Relaxed structures: MoS2

In a sheet of MoS2, every S atom was replaced by Se or Te. Each began in the structure of MoS2, and the atoms and the in-plane lattice relaxed within its symmetry.

A sheet of MoS2, relaxed in SCAN (VASP):
3
Lattice="3.1733 0 0 -1.5866 2.7481 0 0 0 16.1307" pbc="T T F"
S 1.587 0.916 6.511
Mo 0 1.832 8.065
S 1.587 0.916 9.62

A sheet of MoSe2, relaxed in RPBE (Quantum ESPRESSO):
3
Lattice="3.3535 0 0 -1.6768 2.9042 0 0 0 16.3199" pbc="T T F"
Se 1.677 0.968 6.486
Mo 0 1.936 8.16
Se 1.677 0.968 9.833

A sheet of MoSe2, relaxed in PBE (CP2K):
3
Lattice="3.3351 0 0 -1.6675 2.8883 0 0 0 16.3199" pbc="T T F"
Se 1.668 0.963 6.483
Mo 0 1.926 8.16
Se 1.668 0.963 9.836

A sheet of MoTe2, relaxed in RPBE (Quantum ESPRESSO):
3
Lattice="3.5953 0 0 -1.7977 3.1136 0 0 0 16.6202" pbc="T T F"
Te 1.798 1.038 6.498
Mo 0 2.076 8.31
Te 1.798 1.038 10.122

A sheet of MoTe2, relaxed in SCAN (VASP):
3
Lattice="3.5124 0 0 -1.7562 3.0418 0 0 0 16.6202" pbc="T T F"
Te 1.756 1.014 6.515
Mo 0 2.028 8.31
Te 1.756 1.014 10.105

A sheet of MoSe2, held on the lattice of MoS2, relaxed in RPBE (Quantum ESPRESSO):
3
Lattice="3.2075 0 0 -1.6038 2.7778 0 0 0 16.1307" pbc="T T F"
Se 1.604 0.926 6.338
Mo 0 1.852 8.065
Se 1.604 0.926 9.792

A sheet of MoSe2, held on the lattice of MoS2, relaxed in PBE (CP2K):
3
Lattice="3.1944 0 0 -1.5972 2.7664 0 0 0 16.1307" pbc="T T F"
Se 1.597 0.922 6.337
Mo 0 1.844 8.065
Se 1.597 0.922 9.793
